Relaxed structures: MoSTe

In a sheet of MoSTe, a fraction x of the S atoms was replaced by Se. Every composition used one cell of 12 atoms with 4 of these sites, and the atoms and the in-plane lattice relaxed.

A sheet of Mo4SeS3Te4, relaxed in PBE (VASP):
12
Lattice="6.7641 0 0 -3.3821 5.8579 0 0 0 16.4117" pbc="T T F"
Se 1.691 0.976 6.364
S 5.073 0.98 6.541
S -0.003 3.903 6.541
S 3.385 3.903 6.541
Mo -1.691 2.929 8.011
Mo 1.691 2.954 8.003
Mo 0.022 5.845 8.003
Mo 3.36 5.845 8.003
Te 1.691 0.976 9.865
Te 5.073 0.978 9.914
Te -0.001 3.905 9.914
Te 3.383 3.905 9.914

A sheet of Mo2SeSTe2, relaxed in PBE (VASP):
12
Lattice="6.7985 -0.0011 0 -3.4002 5.8893 0 0 0 16.4349" pbc="T T F"
Se 1.696 0.979 6.398
Se -0.004 3.924 6.398
S 5.102 0.983 6.576
S 3.402 3.927 6.576
Mo 3.422 0.013 8.028
Mo 5.076 2.93 8.035
Mo 1.722 2.957 8.028
Mo 3.376 5.875 8.035
Te 1.698 0.98 9.893
Te 5.1 0.981 9.943
Te -0.002 3.925 9.893
Te 3.4 3.926 9.943

A sheet of Mo4Se3STe4, relaxed in PBE (VASP):
12
Lattice="6.8354 0 0 -3.4177 5.9196 0 0 0 16.458" pbc="T T F"
Se 1.705 0.989 6.433
Se 5.13 0.989 6.433
Se 0 3.942 6.433
S 3.418 3.946 6.61
Mo 3.418 0 8.053
Mo 1.733 2.974 8.06
Mo 5.103 2.974 8.06
Mo 3.418 5.892 8.06
Te 1.707 0.988 9.922
Te 5.128 0.988 9.922
Te 0 3.945 9.922
Te 3.418 3.946 9.973
